Relaxed structures from a DFT study of interstitial Cu in C (Fd-3m)

They can include metastable forms and reference structures, such as a clean host or a free molecule. Learned potentials proposed many of the starting structures, and made any amorphous part.

A periodic cell (C128Cu, charge -1, net moment 2 μB), relaxed in DD-RSH-CAM:
129
Lattice="7.1195 -7.1195 0 7.1195 0 7.1195 0 -7.1195 7.1195" pbc="T T T"
C 4.892 -4.023 1.331
C 1.349 -0.45 1.348
C 6.705 -5.793 1.368
C 3.116 -2.221 1.35
C 7.565 -8.462 2.233
C 5.787 -6.689 2.238
C 4.004 -4.904 2.221
C 2.223 -3.118 2.229
C 6.674 -7.572 3.124
C 4.896 -5.792 3.115
C 8.443 -5.782 3.102
C 3.119 -4.012 3.111
C 6.671 -4.012 3.109
C 1.335 -2.229 3.124
C 4.897 -2.236 3.111
C 3.124 -0.443 3.124
C 7.556 -10.245 4.005
C 5.774 -8.457 4.004
C 9.346 -8.455 4.009
C 4.002 -6.678 4
C 7.561 -6.677 4.004
C 2.234 -4.902 3.994
C 5.781 -4.901 4.002
C 4.004 -3.123 4.002
C 6.654 -9.35 4.895
C 4.889 -7.562 4.894
C 8.454 -7.564 4.896
C 3.118 -5.789 4.89
C 6.672 -5.788 4.893
C 10.156 -5.721 4.87
C 1.347 -4.008 4.887
C 4.895 -4.011 4.892
C 8.427 -3.992 4.888
C 3.115 -2.235 4.896
C 6.675 -2.236 4.893
C 4.906 -0.498 4.913
C 7.596 -12.03 5.76
C 5.718 -10.173 5.806
C 9.344 -10.242 5.778
C 7.556 -8.46 5.777
C 11.119 -8.475 5.786
C 3.986 -8.434 5.786
C 2.227 -6.68 5.781
C 5.781 -6.678 5.78
C 9.341 -6.66 5.779
C 4.004 -4.901 5.781
C 7.555 -4.894 5.78
C 5.782 -3.124 5.784
C 6.651 -11.146 6.658
C 8.449 -9.354 6.664
C 4.883 -9.308 6.706
C 3.112 -7.558 6.676
C 6.672 -7.569 6.669
C 10.241 -7.564 6.668
C 1.347 -5.794 6.674
C 4.896 -5.788 6.672
C 8.451 -5.782 6.671
C 3.116 -4.012 6.671
C 6.673 -4.01 6.673
C 10.125 -3.937 6.721
C 4.897 -2.242 6.68
C 8.433 -2.209 6.678
C 6.732 -0.519 6.705
C 12.179 -6.006 6.905
C 7.551 -10.251 7.545
C 7.565 -6.679 7.55
C 7.585 -13.81 7.579
C 5.813 -12.065 7.613
C 9.346 -12.022 7.562
C 3.987 -10.227 7.58
C 11.124 -10.246 7.563
C 2.223 -8.453 7.571
C 9.341 -8.461 7.55
C 12.912 -8.49 7.587
C 5.774 -8.45 7.569
C 4.004 -6.677 7.563
C 11.133 -6.719 7.602
C 5.785 -4.902 7.558
C 9.327 -4.887 7.572
C 7.559 -3.12 7.568
C 8.448 -11.132 8.443
C 6.669 -9.359 8.441
C 10.233 -9.35 8.445
C 4.901 -7.58 8.441
C 8.457 -7.572 8.44
C 6.684 -5.796 8.434
C 10.242 -5.791 8.444
C 8.463 -4.014 8.448
C 12.007 -7.602 8.484
C 3.122 -5.787 8.456
C 4.899 -4.013 8.452
C 6.673 -2.244 8.468
C 7.57 -12.025 9.349
C 11.134 -12.019 9.339
C 5.778 -10.248 9.335
C 9.336 -10.241 9.325
C 12.903 -10.246 9.348
C 4.005 -8.455 9.349
C 7.563 -8.475 9.326
C 11.126 -8.468 9.346
C 5.787 -6.715 9.3
C 9.356 -6.678 9.325
C 7.594 -4.893 9.309
C 9.35 -13.794 9.351
C 10.226 -11.116 10.216
C 8.45 -9.35 10.223
C 12.002 -9.336 10.222
C 6.685 -7.592 10.215
C 10.234 -7.567 10.225
C 4.943 -5.825 10.164
C 8.483 -5.799 10.208
C 6.714 -4.016 10.189
C 6 -5.059 10.881
C 11.135 -13.788 11.124
C 9.298 -12.007 11.086
C 7.55 -10.237 11.117
C 11.059 -10.137 11.079
C 5.788 -8.475 11.118
C 9.325 -8.44 11.117
C 7.628 -6.732 11.093
C 6.838 -5.841 11.924
C 10.182 -9.29 11.996
C 8.47 -7.583 12.004
C 11.721 -10.782 12.144
Cu 12.283 -12.414 12.408
C 10.758 -11.696 12.772
C 9.28 -10.184 12.919
C 7.577 -8.477 12.909
C 12.964 -13.968 13.002

A periodic cell (C128Cu, charge -2, net moment 1 μB), relaxed in DD-RSH-CAM:
129
Lattice="7.1195 -7.1195 0 7.1195 0 7.1195 0 -7.1195 7.1195" pbc="T T T"
C 6.663 -5.764 1.313
C 4.891 -3.996 1.288
C 3.115 -2.208 1.311
C 1.326 -0.419 1.326
C 3.951 -4.924 2.138
C 7.552 -8.44 2.214
C 5.747 -6.689 2.171
C 2.221 -3.108 2.199
C 4.735 -5.934 2.941
C 6.655 -7.588 3.064
C 8.409 -5.758 3.113
C 3.108 -3.984 3.054
C 1.336 -2.217 3.094
C 4.892 -2.192 3.054
C 3.108 -0.431 3.094
Cu 5.42 -4.497 3.752
C 3.961 -6.71 3.948
C 3.981 -3.065 3.867
C 7.568 -10.232 3.984
C 5.758 -8.477 3.973
C 9.348 -8.455 3.986
C 7.526 -6.739 3.965
C 2.247 -4.88 3.978
C 6.471 -6.191 4.777
C 3.148 -2.242 4.839
C 6.668 -9.351 4.864
C 4.817 -7.643 4.87
C 8.449 -7.578 4.854
C 3.144 -5.774 4.869
C 10.212 -5.764 4.867
C 1.352 -4.001 4.867
C 8.491 -3.894 4.879
C 6.675 -2.192 4.884
C 4.888 -0.43 4.868
C 6.435 -4.932 5.17
C 5.243 -4.232 5.437
C 9.374 -10.24 5.746
C 9.302 -6.646 5.737
C 7.569 -12.004 5.756
C 5.777 -10.233 5.756
C 3.964 -8.48 5.756
C 7.561 -8.466 5.753
C 11.12 -8.445 5.75
C 5.682 -6.842 5.771
C 2.232 -6.654 5.759
C 4.043 -4.941 5.866
C 7.61 -4.601 5.859
C 5.841 -3.02 5.932
C 6.675 -11.118 6.641
C 4.882 -9.346 6.644
C 8.466 -9.347 6.631
C 6.646 -7.597 6.648
C 10.213 -7.547 6.627
C 1.343 -5.769 6.65
C 12.003 -5.771 6.64
C 8.401 -5.721 6.615
C 10.225 -3.982 6.642
C 3.11 -7.557 6.659
C 4.883 -5.859 6.723
C 3.138 -4.011 6.662
C 4.893 -2.175 6.688
C 8.469 -2.173 6.675
C 6.672 -0.417 6.656
C 6.763 -3.835 6.834
C 7.559 -13.767 7.546
C 5.777 -12.003 7.532
C 9.358 -11.999 7.534
C 3.998 -10.227 7.535
C 7.571 -10.224 7.519
C 5.781 -8.452 7.53
C 9.334 -8.441 7.524
C 11.101 -6.665 7.515
C 7.528 -6.645 7.51
C 9.309 -4.873 7.515
C 11.124 -10.218 7.553
C 2.225 -8.421 7.552
C 12.895 -8.424 7.552
C 3.996 -6.694 7.58
C 5.811 -4.879 7.598
C 7.608 -3.021 7.647
C 8.478 -11.121 8.401
C 6.671 -9.307 8.384
C 10.229 -9.333 8.427
C 4.892 -7.562 8.438
C 12.01 -7.563 8.406
C 8.437 -7.538 8.403
C 3.106 -5.778 8.447
C 10.187 -5.766 8.373
C 6.676 -5.772 8.452
C 4.894 -3.996 8.45
C 8.463 -3.972 8.452
C 6.68 -2.179 8.471
C 9.322 -13.769 9.345
C 7.578 -11.967 9.295
C 11.112 -12.003 9.333
C 5.822 -10.175 9.261
C 9.339 -10.214 9.313
C 12.9 -10.223 9.332
C 4.009 -8.428 9.311
C 7.558 -8.423 9.297
C 11.111 -8.447 9.312
C 5.779 -6.665 9.33
C 9.324 -6.661 9.295
C 7.571 -4.88 9.333
C 6.846 -10.941 10.046
C 10.217 -11.111 10.213
C 8.469 -9.288 10.204
C 12 -9.348 10.206
C 10.2 -7.571 10.204
C 6.673 -7.549 10.211
C 4.887 -5.774 10.216
C 8.462 -5.77 10.211
C 6.676 -3.996 10.217
C 11.109 -13.778 11.103
C 9.315 -11.985 11.117
C 12.898 -12.004 11.102
C 7.599 -10.157 11.062
C 11.108 -10.228 11.099
C 5.775 -8.442 11.1
C 9.335 -8.431 11.087
C 7.565 -6.657 11.099
C 12.004 -11.117 11.987
C 10.221 -9.33 11.991
C 8.458 -7.541 11.991
C 6.675 -5.772 11.989
C 12.896 -13.777 12.877
C 11.109 -12.001 12.875
C 9.36 -10.179 12.879
C 7.566 -8.42 12.887

A periodic cell (C128Cu, charge -3), relaxed in DD-RSH-CAM:
129
Lattice="7.1195 -7.1195 0 7.1195 0 7.1195 0 -7.1195 7.1195" pbc="T T T"
C 6.662 -5.762 1.316
C 4.888 -3.996 1.29
C 3.113 -2.208 1.311
C 1.324 -0.422 1.326
C 3.952 -4.922 2.147
C 7.547 -8.442 2.211
C 5.746 -6.68 2.182
C 2.217 -3.108 2.198
C 4.733 -5.921 2.949
C 6.659 -7.585 3.07
C 8.409 -5.763 3.116
C 3.108 -3.973 3.062
C 1.333 -2.216 3.093
C 4.883 -2.19 3.057
C 3.105 -0.432 3.094
Cu 5.457 -4.467 3.719
C 3.953 -3.035 3.866
C 7.566 -10.231 3.984
C 5.76 -8.476 3.976
C 9.344 -8.456 3.99
C 3.969 -6.701 3.954
C 7.529 -6.747 3.975
C 2.247 -4.878 3.978
C 8.454 -7.582 4.849
C 6.525 -6.222 4.825
C 3.141 -2.236 4.83
C 6.669 -9.353 4.865
C 4.825 -7.638 4.877
C 3.143 -5.775 4.87
C 10.211 -5.764 4.867
C 1.352 -4.001 4.867
C 8.488 -3.892 4.881
C 6.671 -2.192 4.88
C 4.887 -0.43 4.868
C 6.43 -4.948 5.149
C 5.247 -4.259 5.429
C 9.374 -10.239 5.746
C 11.116 -8.444 5.749
C 9.296 -6.645 5.734
C 7.568 -12.003 5.756
C 5.777 -10.234 5.756
C 3.966 -8.482 5.756
C 7.562 -8.468 5.755
C 5.696 -6.851 5.78
C 2.23 -6.655 5.759
C 4.048 -4.948 5.859
C 7.599 -4.597 5.851
C 5.832 -3.034 5.919
C 6.674 -11.118 6.642
C 4.881 -9.349 6.647
C 8.467 -9.349 6.631
C 10.211 -7.544 6.627
C 12.001 -5.771 6.643
C 8.39 -5.719 6.606
C 10.221 -3.982 6.643
C 3.11 -7.558 6.658
C 6.643 -7.607 6.659
C 4.887 -5.865 6.722
C 1.341 -5.77 6.65
C 3.143 -4.015 6.655
C 4.892 -2.179 6.679
C 8.465 -2.174 6.674
C 6.67 -0.418 6.655
C 6.757 -3.838 6.825
C 7.557 -13.767 7.548
C 5.776 -12.002 7.534
C 9.361 -11.999 7.53
C 3.995 -10.229 7.535
C 7.572 -10.225 7.521
C 11.126 -10.22 7.547
C 5.782 -8.459 7.537
C 9.335 -8.44 7.524
C 12.892 -8.425 7.549
C 11.098 -6.663 7.518
C 7.525 -6.647 7.508
C 9.305 -4.873 7.514
C 2.223 -8.421 7.551
C 3.998 -6.697 7.58
C 5.811 -4.882 7.597
C 7.602 -3.023 7.643
C 8.483 -11.123 8.4
C 6.668 -9.311 8.388
C 10.232 -9.332 8.425
C 4.892 -7.564 8.438
C 12.011 -7.559 8.41
C 8.437 -7.535 8.403
C 3.106 -5.78 8.445
C 10.184 -5.759 8.376
C 4.895 -3.997 8.448
C 8.459 -3.971 8.449
C 6.675 -5.772 8.453
C 6.68 -2.181 8.467
C 9.321 -13.77 9.345
C 7.584 -11.967 9.295
C 11.111 -12.003 9.332
C 5.82 -10.176 9.265
C 9.343 -10.213 9.312
C 12.899 -10.222 9.331
C 4.009 -8.425 9.31
C 7.558 -8.423 9.297
C 11.112 -8.444 9.313
C 5.779 -6.666 9.329
C 9.325 -6.659 9.297
C 7.569 -4.88 9.332
C 6.866 -10.929 10.033
C 10.217 -11.112 10.214
C 8.472 -9.285 10.204
C 12.001 -9.346 10.207
C 10.206 -7.565 10.21
C 6.671 -7.549 10.211
C 4.886 -5.774 10.216
C 8.462 -5.767 10.211
C 6.675 -3.995 10.216
C 11.107 -13.778 11.103
C 9.312 -11.986 11.119
C 12.898 -12.004 11.102
C 7.602 -10.153 11.06
C 11.108 -10.227 11.1
C 5.774 -8.441 11.098
C 9.338 -8.428 11.086
C 7.564 -6.656 11.098
C 12.003 -11.117 11.988
C 10.222 -9.329 11.992
C 8.458 -7.541 11.99
C 6.674 -5.772 11.99
C 12.895 -13.777 12.877
C 11.107 -12.001 12.876
C 9.358 -10.179 12.878
C 7.563 -8.421 12.883
